Relaxed structures: PtCu3

Films of PtCu3 with (010) faces were cut to different thicknesses. Each has the bulk's composition, and bare surfaces. Indices refer to the conventional cell of the ordered crystal (C2/m). On the cubic axes of the simpler crystal in which Cu and Pt aren't told apart, (010) is of the type {110}. The in-plane lattice was held at the bulk's, and all atoms relaxed.

PtCu3 (C2/m), relaxed in PBEsol (Quantum ESPRESSO):
{"group": "C2/m", "cell": {"a": 8.544, "b": 2.706, "c": 4.385, "beta": 102.64}, "sites": [["Cu", "2d", 0, 0.5, 0.5], ["Cu", "4i", 0.2467, 0, 0.7422], ["Pt", "2a", 0, 0, 0]]}

The (010) surface of PtCu3 (C2/m), 4.1 Å film, relaxed in PBEsol (Quantum ESPRESSO):
12
Lattice="4.3846 -0.0008 0 -1.8682 8.3369 0 0 0 15.7097" pbc="T T F"
Pt -0.934 4.168 6.539
Cu 2.192 0 6.602
Cu 0.648 2.113 6.6
Cu 1.868 6.223 6.6
Pt 0 0 7.855
Cu 2.804 2.067 7.855
Cu 1.258 4.168 7.855
Cu -0.288 6.269 7.855
Cu 2.192 0 9.107
Cu 0.648 2.113 9.109
Cu 1.868 6.223 9.109
Pt -0.934 4.168 9.171

The (010) surface of PtCu3 (C2/m), 5.4 Å film, relaxed in PBEsol (Quantum ESPRESSO):
16
Lattice="4.3846 -0.0008 0 -1.8682 8.3369 0 0 0 17.0646" pbc="T T F"
Cu 2.192 0 6.594
Cu 0.65 2.118 6.621
Pt -0.934 4.168 6.563
Cu 1.866 6.218 6.621
Pt 0 0 7.796
Cu 2.801 2.067 7.829
Cu -0.284 6.27 7.829
Cu 1.258 4.168 7.855
Cu 2.192 0 9.21
Cu 0.65 2.101 9.236
Cu 1.867 6.235 9.236
Pt -0.934 4.168 9.269
Cu 2.8 2.049 10.444
Cu -0.284 6.287 10.444
Pt 0 0 10.502
Cu 1.258 4.168 10.471

The (010) surface of PtCu3 (C2/m), 6.8 Å film, relaxed in PBEsol (Quantum ESPRESSO):
20
Lattice="4.3846 -0.0008 0 -1.8682 8.3369 0 0 0 18.4195" pbc="T T F"
Cu 2.192 0 6.6
Cu 0.646 2.122 6.63
Pt -0.934 4.168 6.592
Cu 1.87 6.214 6.63
Pt 0 0 7.8
Cu 2.791 2.045 7.853
Cu 1.258 4.168 7.863
Cu -0.274 6.291 7.853
Cu 2.192 0 9.21
Cu 0.649 2.085 9.21
Pt -0.934 4.168 9.21
Cu 1.867 6.251 9.21
Pt 0 0 10.62
Cu 2.791 2.045 10.567
Cu 1.258 4.168 10.557
Cu -0.274 6.291 10.567
Cu 2.192 0 11.82
Cu 0.646 2.122 11.789
Pt -0.934 4.168 11.827
Cu 1.87 6.214 11.789

The (010) surface of PtCu3 (C2/m), 8.1 Å film, relaxed in PBEsol (Quantum ESPRESSO):
24
Lattice="4.3846 -0.0008 0 -1.8682 8.3369 0 0 0 19.7743" pbc="T T F"
Cu 2.192 0 6.604
Cu 0.646 2.112 6.635
Pt -0.934 4.168 6.565
Cu 1.871 6.224 6.635
Pt 0 0 7.826
Cu 2.798 2.056 7.847
Cu -0.282 6.28 7.847
Cu 1.258 4.168 7.856
Cu 2.192 0 9.204
Cu 0.66 2.105 9.227
Pt -0.934 4.168 9.211
Cu 1.856 6.231 9.227
Cu 2.79 2.062 10.547
Cu -0.274 6.274 10.547
Pt 0 0 10.564
Cu 1.258 4.168 10.57
Cu 2.192 0 11.918
Cu 0.652 2.112 11.927
Pt -0.934 4.168 11.948
Cu 1.864 6.224 11.927
Cu 2.805 2.056 13.139
Cu -0.288 6.28 13.139
Pt 0 0 13.209
Cu 1.258 4.168 13.171
